Relaxed structures from a DFT study of interstitial Ti in Ga2O3 (R-3c)

They can include metastable forms and reference structures, such as a clean host or a free molecule. Learned potentials proposed many of the starting structures, and made any amorphous part.

A periodic cell (Ga32O48Ti, charge +2), relaxed in DD-RSH-CAM:
81
Lattice="-4.9855 -8.6352 0 -9.971 0 0 -4.9855 -2.8784 -8.9624" pbc="T T T"
Ga -9.987 -8.65 -8.688
Ga -12.486 -4.308 -8.687
Ga -7.478 -4.315 -8.686
Ga -14.969 -8.633 -8.383
O -8.998 -10.081 -7.861
O -9.195 -7.071 -7.905
O -11.515 -5.783 -7.905
O -14.218 -4.447 -7.86
O -9.238 -4.414 -7.902
O -6.732 -2.743 -7.859
O -13.958 -10.068 -7.808
O -16.716 -8.792 -7.807
O -11.692 -8.734 -7.796
O -14.231 -7.042 -7.806
O -6.546 -5.75 -7.798
O -11.708 -2.785 -7.797
Ga -12.495 -7.176 -7.015
Ga -7.499 -7.224 -7.016
Ga -9.954 -2.869 -7.017
Ga -4.997 -2.879 -7.041
Ga -9.983 -5.756 -6.75
Ga -17.46 -10.107 -6.431
Ga -12.448 -10.06 -6.431
Ga -14.994 -5.743 -6.431
O -15.713 -10.218 -5.602
O -10.73 -10.217 -5.613
O -13.228 -8.495 -5.601
O -8.22 -8.525 -5.648
O -15.964 -7.202 -5.6
O -13.257 -5.904 -5.648
O -8.336 -5.837 -5.554
O -10.74 -4.297 -5.551
O -5.749 -4.179 -5.612
O -13.469 -2.882 -5.612
O -8.471 -2.849 -5.647
O -10.874 -7.146 -5.548
Ga -9.931 -8.71 -4.802
Ga -14.968 -8.637 -4.764
Ga -12.565 -4.327 -4.803
Ga -7.452 -4.238 -4.804
Ti -9.983 -5.758 -4.258
Ga -12.561 -7.261 -4.187
Ga -7.391 -7.239 -4.187
Ga -4.997 -2.879 -4.193
Ga -9.995 -2.773 -4.186
O -9.155 -7.409 -3.473
O -11.83 -5.644 -3.474
O -8.963 -4.217 -3.475
O -6.486 -8.672 -3.361
O -11.486 -8.626 -3.363
O -14.253 -7.327 -3.36
O -6.747 -5.626 -3.363
O -4.038 -4.311 -3.365
O -11.712 -3.019 -3.362
O -6.717 -2.991 -3.364
O -9.209 -1.272 -3.36
O -4.236 -1.331 -3.364
Ga -5.008 -5.758 -2.539
Ga -7.486 -1.431 -2.538
Ga -2.498 -1.449 -2.538
Ga -9.981 -8.671 -1.971
Ga -9.983 -5.763 -1.99
Ga -12.502 -4.306 -1.972
Ga -7.465 -4.303 -1.973
Ga -14.969 -8.637 -1.928
O -13.228 -8.771 -1.116
O -8.25 -8.748 -1.142
O -5.755 -7.066 -1.116
O -13.438 -5.767 -1.142
O -5.743 -4.461 -1.149
O -8.264 -2.767 -1.143
O -3.258 -2.739 -1.149
O -10.968 -1.443 -1.114
O -5.993 -1.448 -1.147
O -10.723 -7.162 -1.003
O -8.402 -5.7 -0.999
O -10.824 -4.422 -0.999
Ga -4.998 -2.883 -0.454
Ga -12.501 -7.209 -0.276
Ga -7.468 -7.215 -0.276
Ga -9.98 -2.853 -0.276

A periodic cell (Ga32O48Ti, charge +1, net moment 1 μB), relaxed in DD-RSH-CAM:
81
Lattice="-4.9855 -8.6352 0 -9.971 0 0 -4.9855 -2.8784 -8.9624" pbc="T T T"
Ga -9.982 -8.648 -8.694
Ga -12.487 -4.312 -8.695
Ga -7.478 -4.316 -8.695
Ga -14.969 -8.632 -8.365
O -9.002 -10.087 -7.868
O -9.2 -7.067 -7.918
O -11.513 -5.781 -7.917
O -14.222 -4.444 -7.864
O -9.237 -4.418 -7.917
O -6.727 -2.744 -7.866
O -13.957 -10.07 -7.789
O -16.717 -8.793 -7.79
O -11.677 -8.738 -7.78
O -14.229 -7.041 -7.787
O -6.552 -5.741 -7.785
O -11.718 -2.794 -7.786
Ga -12.483 -7.173 -7.006
Ga -7.51 -7.221 -7.007
Ga -9.958 -2.882 -7.007
Ga -4.998 -2.879 -7.039
Ga -9.986 -5.752 -6.754
Ga -17.455 -10.115 -6.432
Ga -12.446 -10.051 -6.429
Ga -15.002 -5.746 -6.429
O -8.217 -8.544 -5.675
O -13.269 -5.898 -5.672
O -8.456 -2.843 -5.673
O -15.708 -10.209 -5.595
O -10.727 -10.213 -5.615
O -13.226 -8.49 -5.59
O -15.965 -7.202 -5.591
O -10.878 -7.142 -5.575
O -8.336 -5.862 -5.584
O -10.732 -4.272 -5.59
O -5.76 -4.18 -5.613
O -13.471 -2.889 -5.617
Ga -9.923 -8.704 -4.813
Ga -14.966 -8.63 -4.758
Ga -12.559 -4.332 -4.819
Ga -7.47 -4.243 -4.81
Ga -12.556 -7.238 -4.183
Ga -7.409 -7.247 -4.181
Ti -9.983 -5.752 -4.225
Ga -5.001 -2.882 -4.19
Ga -9.982 -2.768 -4.19
O -9.135 -7.513 -3.504
O -11.919 -5.598 -3.508
O -8.906 -4.147 -3.501
O -6.481 -8.677 -3.359
O -11.495 -8.613 -3.359
O -14.257 -7.321 -3.359
O -6.759 -5.636 -3.36
O -4.068 -4.302 -3.361
O -11.698 -3.016 -3.364
O -6.701 -2.973 -3.363
O -4.231 -1.367 -3.361
O -9.202 -1.26 -3.36
Ga -5.015 -5.749 -2.544
Ga -2.501 -1.458 -2.545
Ga -7.477 -1.429 -2.544
Ga -9.97 -8.649 -1.997
Ga -12.483 -4.331 -1.993
Ga -7.495 -4.304 -1.993
Ga -14.969 -8.637 -1.931
Ga -9.969 -5.78 -1.949
O -5.758 -4.462 -1.156
O -3.248 -2.752 -1.155
O -5.987 -1.438 -1.155
O -13.229 -8.769 -1.115
O -8.242 -8.749 -1.141
O -5.757 -7.066 -1.117
O -13.439 -5.772 -1.137
O -8.268 -2.76 -1.139
O -10.964 -1.444 -1.113
O -10.713 -7.19 -0.933
O -8.383 -5.683 -0.928
O -10.841 -4.424 -0.936
Ga -4.995 -2.884 -0.478
Ga -12.496 -7.214 -0.268
Ga -7.465 -7.213 -0.266
Ga -9.986 -2.857 -0.268

A periodic cell (Ga32O48Ti), relaxed in DD-RSH-CAM:
81
Lattice="-4.9855 -8.6352 0 -9.971 0 0 -4.9855 -2.8784 -8.9624" pbc="T T T"
Ga -14.967 -8.656 -8.677
Ga -9.956 -8.65 -8.651
Ga -12.523 -4.324 -8.653
Ga -7.508 -4.3 -8.625
O -11.711 -8.745 -7.908
O -9.248 -7.066 -7.932
O -11.522 -5.746 -7.879
O -9.256 -4.421 -7.898
O -11.693 -2.75 -7.87
O -13.97 -10.067 -7.846
O -8.958 -10.064 -7.836
O -16.677 -8.753 -7.821
O -14.247 -7.087 -7.827
O -6.534 -5.768 -7.843
O -14.237 -4.43 -7.761
O -6.714 -2.769 -7.746
Ga -12.5 -7.2 -7.051
Ga -7.535 -7.18 -7.043
Ga -9.971 -2.857 -7.031
Ga -4.953 -2.847 -6.98
Ga -10.044 -5.722 -6.554
Ga -17.403 -10.023 -6.462
Ga -12.441 -10.084 -6.429
Ga -14.985 -5.793 -6.418
O -8.353 -5.9 -5.755
O -10.655 -10.071 -5.683
O -10.972 -7.165 -5.697
O -10.759 -4.164 -5.669
O -13.375 -2.819 -5.662
O -15.704 -10.172 -5.595
O -13.193 -8.537 -5.644
O -8.21 -8.455 -5.642
O -13.221 -5.928 -5.649
O -8.509 -2.854 -5.635
O -15.926 -7.215 -5.547
O -5.84 -4.366 -5.49
Ga -12.436 -4.342 -4.852
Ga -14.902 -8.64 -4.756
Ga -9.939 -8.444 -4.831
Ga -7.813 -4.378 -4.818
Ga -7.45 -7.256 -4.186
Ga -12.383 -7.214 -4.242
Ga -10.047 -2.823 -4.177
Ga -4.686 -2.377 -4.211
O -7.117 -5.579 -3.475
Ti -5.569 -4.4 -3.518
O -8.951 -9.58 -3.368
O -11.401 -8.674 -3.422
O -13.984 -7.578 -3.35
O -9.213 -7.243 -3.414
O -11.612 -5.722 -3.415
O -13.61 -4.489 -3.436
O -9.217 -4.291 -3.385
O -6.403 -8.595 -3.301
O -7.078 -3.108 -3.259
O -11.696 -2.922 -3.333
O -9.207 -1.361 -3.321
Ga -9.991 -5.77 -2.556
Ga -7.434 -1.426 -2.553
Ga -2.404 -1.399 -2.452
Ga -4.721 -6.193 -2.365
Ga -9.923 -8.602 -1.965
Ga -12.428 -4.31 -1.992
Ga -14.904 -8.801 -1.904
Ga -7.681 -4.259 -1.853
O -5.839 -4.339 -1.22
O -3.258 -2.742 -1.153
O -5.952 -1.421 -1.201
O -13.187 -8.802 -1.09
O -8.2 -8.735 -1.06
O -10.713 -7.091 -1.115
O -13.367 -5.795 -1.056
O -8.494 -5.767 -1.102
O -10.758 -4.469 -1.101
O -5.674 -7.212 -0.998
O -8.341 -2.723 -0.998
O -10.966 -1.462 -1.047
Ga -5.012 -2.867 -0.395
Ga -12.419 -7.237 -0.263
Ga -7.465 -7.182 -0.266
Ga -10.043 -2.92 -0.229

A periodic cell (Ga32O48Ti, charge +4), relaxed in HSE06:
81
Lattice="-4.9855 -8.6352 0 -9.971 0 0 -4.9855 -2.8784 -8.9624" pbc="T T T"
Ga -12.522 -10.058 -8.786
Ga -10.021 -8.591 -8.651
Ga -15.021 -8.612 -8.593
Ga -12.521 -4.287 -8.632
Ga -7.53 -4.305 -8.648
O -9.081 -10.059 -7.879
O -16.77 -8.759 -7.897
O -14.223 -7.054 -7.874
O -9.283 -7.009 -7.892
O -6.522 -5.735 -7.902
O -9.274 -4.382 -7.871
O -11.536 -5.735 -7.836
O -14.262 -4.423 -7.834
O -11.769 -2.708 -7.837
O -14.072 -10.005 -7.705
O -11.702 -8.732 -7.726
O -6.811 -2.789 -7.711
Ga -7.536 -7.164 -7.26
Ga -12.513 -7.152 -6.997
Ga -10.059 -2.872 -6.992
Ga -5.028 -2.861 -6.994
Ga -17.514 -10.058 -6.444
Ga -14.988 -5.721 -6.44
Ga -10.049 -5.72 -6.437
Ga -12.535 -10.06 -6.172
O -8.367 -8.479 -5.712
O -15.953 -7.222 -5.723
O -8.268 -5.788 -5.706
O -15.811 -10.158 -5.555
O -10.98 -7.161 -5.562
O -13.269 -5.871 -5.58
O -10.795 -4.162 -5.59
O -5.786 -4.203 -5.554
O -13.522 -2.827 -5.597
O -10.787 -10.218 -5.536
O -13.271 -8.463 -5.546
O -8.558 -2.861 -5.523
Ga -15.008 -8.609 -4.775
Ga -10.049 -8.638 -4.795
Ga -12.547 -4.266 -4.834
Ga -7.523 -4.273 -4.793
Ga -7.53 -7.164 -4.649
Ga -12.538 -7.2 -4.19
Ga -5.039 -2.852 -4.158
Ga -10.053 -2.841 -4.181
O -6.705 -8.529 -3.367
O -9.145 -7.169 -3.351
O -6.77 -5.752 -3.355
O -11.727 -5.643 -3.355
O -4.021 -4.276 -3.358
O -11.512 -8.605 -3.343
O -14.28 -7.318 -3.332
O -9.071 -4.332 -3.318
O -11.765 -3.025 -3.35
O -6.795 -3.029 -3.342
O -9.306 -1.269 -3.343
O -4.29 -1.241 -3.332
Ga -4.97 -5.7 -2.569
Ga -2.546 -1.477 -2.573
Ti -10.111 -5.685 -2.535
Ga -7.546 -1.418 -2.533
Ga -7.521 -7.167 -2.236
Ga -10.097 -8.673 -1.898
Ga -14.944 -8.648 -1.898
Ga -12.561 -4.245 -1.911
Ga -7.504 -4.213 -1.882
O -13.244 -8.743 -1.113
O -8.307 -8.562 -1.119
O -5.933 -7.128 -1.112
O -10.745 -7.028 -1.129
O -8.392 -5.787 -1.123
O -13.509 -5.736 -1.141
O -5.778 -4.459 -1.137
O -10.769 -4.443 -1.128
O -8.313 -2.705 -1.122
O -3.317 -2.668 -1.121
O -11.044 -1.395 -1.144
O -6.052 -1.448 -1.114
Ga -12.524 -7.177 -0.3
Ga -10.022 -2.829 -0.297
Ga -5.058 -2.848 -0.289

A periodic cell (Ga32O48Ti, charge +4), relaxed in DD-RSH-CAM:
81
Lattice="-4.9855 -8.6352 0 -9.971 0 0 -4.9855 -2.8784 -8.9624" pbc="T T T"
Ga -12.521 -10.061 -8.787
Ga -10.019 -8.586 -8.652
Ga -7.525 -4.31 -8.65
Ga -15.027 -8.611 -8.588
Ga -12.52 -4.286 -8.633
O -9.083 -10.056 -7.877
O -16.772 -8.756 -7.896
O -14.224 -7.056 -7.871
O -9.279 -7.008 -7.89
O -6.524 -5.74 -7.902
O -9.269 -4.383 -7.87
O -11.535 -5.734 -7.833
O -14.261 -4.426 -7.832
O -11.769 -2.705 -7.834
O -14.071 -10.008 -7.716
O -11.707 -8.731 -7.738
O -6.806 -2.787 -7.72
Ga -7.536 -7.165 -7.253
Ga -12.51 -7.152 -6.994
Ga -10.057 -2.873 -6.991
Ga -5.027 -2.862 -6.991
Ga -17.515 -10.058 -6.446
Ga -14.989 -5.721 -6.442
Ga -10.05 -5.72 -6.44
Ga -12.536 -10.059 -6.177
O -8.364 -8.481 -5.7
O -15.954 -7.217 -5.714
O -8.273 -5.793 -5.696
O -15.808 -10.157 -5.557
O -10.978 -7.165 -5.563
O -13.267 -5.872 -5.585
O -10.795 -4.159 -5.595
O -5.792 -4.202 -5.555
O -13.522 -2.831 -5.601
O -10.792 -10.22 -5.539
O -13.268 -8.465 -5.544
O -8.556 -2.857 -5.524
Ga -15.004 -8.607 -4.773
Ga -10.052 -8.646 -4.796
Ga -12.546 -4.268 -4.831
Ga -7.528 -4.271 -4.791
Ga -7.528 -7.165 -4.648
Ga -12.534 -7.196 -4.196
Ga -5.04 -2.852 -4.167
Ga -10.052 -2.838 -4.189
O -6.71 -8.527 -3.359
O -11.722 -5.642 -3.353
O -4.024 -4.276 -3.363
O -11.764 -3.022 -3.355
O -11.512 -8.604 -3.343
O -14.278 -7.32 -3.333
O -9.139 -7.168 -3.339
O -6.772 -5.757 -3.345
O -9.075 -4.333 -3.317
O -6.795 -3.03 -3.343
O -9.306 -1.266 -3.341
O -4.291 -1.241 -3.332
Ga -4.965 -5.701 -2.567
Ga -2.548 -1.482 -2.569
Ti -10.112 -5.68 -2.532
Ga -7.545 -1.419 -2.522
Ga -7.517 -7.168 -2.235
Ga -14.943 -8.651 -1.901
Ga -10.102 -8.676 -1.901
Ga -12.565 -4.245 -1.925
Ga -7.5 -4.206 -1.886
O -13.246 -8.743 -1.11
O -8.306 -8.557 -1.129
O -5.938 -7.128 -1.119
O -10.745 -7.023 -1.132
O -8.393 -5.791 -1.139
O -13.51 -5.736 -1.14
O -5.779 -4.459 -1.135
O -10.768 -4.446 -1.133
O -8.314 -2.705 -1.117
O -3.317 -2.67 -1.121
O -11.043 -1.396 -1.143
O -6.051 -1.448 -1.109
Ga -12.528 -7.176 -0.293
Ga -10.023 -2.831 -0.288
Ga -5.056 -2.848 -0.281

A periodic cell (Ga32O48Ti, charge +3, atomic moments summing to 1 μB), relaxed in r2SCAN:
81
Lattice="-4.9855 -8.6352 0 -9.971 0 0 -4.9855 -2.8784 -8.9624" pbc="T T T"
Ga -7.485 -4.306 -8.663
Ga -15.048 -8.677 -8.643
Ga -9.891 -8.67 -8.642
Ga -12.475 -4.21 -8.641
O -13.953 -10.045 -7.865
O -9.255 -7.038 -7.864
O -6.487 -5.756 -7.852
O -14.207 -4.472 -7.865
O -8.974 -10.101 -7.847
O -16.744 -8.756 -7.847
O -11.685 -8.65 -7.841
O -14.132 -7.133 -7.843
O -11.597 -5.774 -7.841
O -9.238 -4.446 -7.848
O -11.695 -2.699 -7.846
O -6.731 -2.717 -7.849
Ga -7.497 -7.192 -7.029
Ga -9.978 -2.855 -7.027
Ga -4.981 -2.874 -7.029
Ga -12.471 -7.187 -6.566
Ga -17.457 -10.065 -6.406
Ga -12.47 -10.083 -6.422
Ga -14.979 -5.74 -6.424
Ga -9.964 -5.737 -6.422
O -8.227 -5.902 -5.653
O -5.734 -4.155 -5.654
O -8.494 -2.87 -5.652
O -15.712 -10.196 -5.608
O -10.728 -10.168 -5.637
O -8.247 -8.492 -5.609
O -15.921 -7.208 -5.638
O -10.763 -4.19 -5.636
O -13.453 -2.877 -5.608
O -13.202 -8.561 -5.492
O -10.916 -7.134 -5.493
O -13.294 -5.869 -5.492
Ga -7.484 -4.308 -5.009
Ga -14.984 -8.638 -4.753
Ga -9.959 -8.639 -4.753
Ga -12.47 -4.287 -4.752
Ga -7.486 -7.21 -4.215
Ga -9.998 -2.857 -4.214
Ga -4.971 -2.858 -4.215
Ga -12.472 -7.187 -3.961
O -6.662 -5.627 -3.477
O -9.04 -4.362 -3.476
O -6.753 -2.933 -3.476
O -6.503 -8.619 -3.361
O -11.709 -3.003 -3.36
O -4.245 -1.3 -3.359
O -11.463 -8.625 -3.315
O -14.222 -7.34 -3.315
O -9.194 -7.305 -3.332
O -11.73 -5.593 -3.315
O -4.034 -4.288 -3.331
O -9.228 -1.328 -3.332
Ga -2.501 -1.43 -2.564
Ga -9.993 -5.758 -2.546
Ga -4.977 -5.755 -2.545
Ga -7.487 -1.411 -2.544
Ga -7.484 -4.308 -2.404
Ga -14.976 -8.618 -1.94
Ga -9.979 -8.639 -1.939
Ga -12.461 -4.301 -1.939
O -13.226 -8.777 -1.118
O -8.262 -8.796 -1.123
O -10.719 -7.047 -1.119
O -5.751 -7.022 -1.103
O -13.47 -5.738 -1.117
O -8.36 -5.721 -1.128
O -10.702 -4.456 -1.104
O -5.822 -4.362 -1.126
O -8.27 -2.845 -1.127
O -3.213 -2.738 -1.122
O -10.982 -1.393 -1.122
O -6.004 -1.448 -1.102
Ga -7.484 -7.285 -0.326
Ga -12.472 -7.186 -0.306
Ga -10.064 -2.823 -0.327
Ga -4.909 -2.815 -0.325
Ti -7.485 -4.309 -0.004
